Crystal record: Cs2PbClI2Br3 (Fmm2)

This crystal was modelled from Cs2GeClBr5 (I4mm) by replacing Ge by Pb, then replacing 40% of the Br by I in an ordered pattern.

How was it computed?
We optimised the atoms and lattice with plane-wave r2SCAN, keeping the symmetry. For comparison we relaxed it with the hybrid HSE06 and PBEsol.

Computing times, on virtual CPUs of a shared AMD EPYC server
Method | k-points | One run
r2SCAN | 6×6×6 | 3.3 min on 1 CPU
PBEsol | 6×6×6 | 2.1 min on 1 CPU
HSE06 | 6×6×6 | 87 s on 12 CPUs
One run is the wall time to compute the 9-atom cell from scratch, at fixed geometry with those k-points, plus any analysis of its bands, orbitals and charges, which differs between methods.

Spin-orbit coupling is left out of the properties listed below, though the crystal holds I and Pb. The formation energy's elemental references include the Br2 molecule and the I2 molecule.

Where are the atoms?
The crystal is orthorhombic (Fmm2). Its primitive cell in fractional coordinates:
a, b, c = 7.904, 7.904, 8.177 Å; α, β, γ = 120.94°, 120.94°, 86.34°
Cl 0.0237 0.0237 0
Pb 0.2493 0.2493 0
Br 0.489 0.489 0
Br 0.4859 0.4859 0.4746
Br 0.0113 0.0113 0.5254
I 0.5196 0.9811 0
I 0.9811 0.5196 0
Cs 0.5006 0.0006 0.5
Cs 0.0006 0.5006 0.5

Pb has 3 Br at 2.75 to 2.76, 1 Cl at 2.60 and 2 I at 2.91 Å.

What does the calculation predict?
Property | Method and value
Band gap (eV) | r2SCAN gives 0.09, HSE06 gives 0.93, PBEsol gives 0.00
Formation energy (eV/atom) | r2SCAN gives −1.366, HSE06 gives −1.205, PBEsol gives −1.213
Volume per atom (Å³) | r2SCAN gives 40.17, HSE06 gives 41.77, PBEsol gives 37.58
Harmonic-mean electron mass (m_e) | HSE06 gives 0.322

The r2SCAN gap is so narrow that the bands may be crossed or inverted.

What is known of its stability?
At 0 K, r2SCAN finds a vibration that is very soft or unstable.